Computed properties of ZrGe2CuN (P4/mmm)

This crystal was derived from ZrTi2AgN (P4/mmm) by replacing Ag by Cu, then replacing Ti by Ge.

Structure relaxed by r2SCAN in our DFT code. Relaxed separately: PBEsol (our DFT code), the machine-learned potential PET-OMAD-S and mBEEF (VASP).

Computing times, on virtual CPUs of a shared AMD EPYC server
Method | k-points | One run
r2SCAN (our DFT code) | 9×9×9 | 32 s on 1 CPU
PBEsol (our DFT code) | 9×9×9 | 20 s on 1 CPU
mBEEF (VASP) | 9×9×9 | not given
r2SCAN+SOC (our DFT code) | 9×9×9 | 61 s on 1 CPU
HSE06 (our DFT code) | 7×7×7 | 42 s on 2 CPUs
PET-OMAD-S | n/a | under 1 s on 1 CPU
One run is the wall time to compute the 5-atom cell from scratch, at fixed geometry with those k-points, plus any analysis of its bands, orbitals and charges, which differs between methods.

A machine-learned potential finds that this structure, once disturbed, distorts and gains at least 320 meV per atom. mBEEF is a meta-GGA that was fitted to molecules, solids and adsorption together. The density of states is a broadened average over interpolated bands, and can be 20% or more from the value at the Fermi level itself.

The crystal is tetragonal (P4/mmm). Its primitive cell in extended XYZ format, in Å:
5
Lattice="3.0269 0 3.0269 3.0269 0 -3.0269 0 4.2549 0" pbc="T T T"
N 0 2.127 0
Ge 1.513 2.127 -1.513
Ge 1.513 2.127 1.513
Zr 0 0 0
Cu 3.027 0 0

Method | Formation energy (eV/atom) | Volume per atom (Å³) | Density of states at E_F (states/eV per atom) | Highest phonon at Γ (cm⁻¹)
r2SCAN | 0.124 | 15.59 | 0.32 | 578
PBEsol | 0.007 | 15.26 | 0.31 | 582
PET-OMAD-S | 0.012 | 15.57 | n/a | 552
mBEEF | 0.081 | 15.40 | 0.31 | n/a

It has no band gap in r2SCAN. It has none in HSE06 either.

At 0 K, r2SCAN finds it unstable, with imaginary vibration at the zone centre (down to 339i cm⁻¹). In r2SCAN it is unstable against its elements.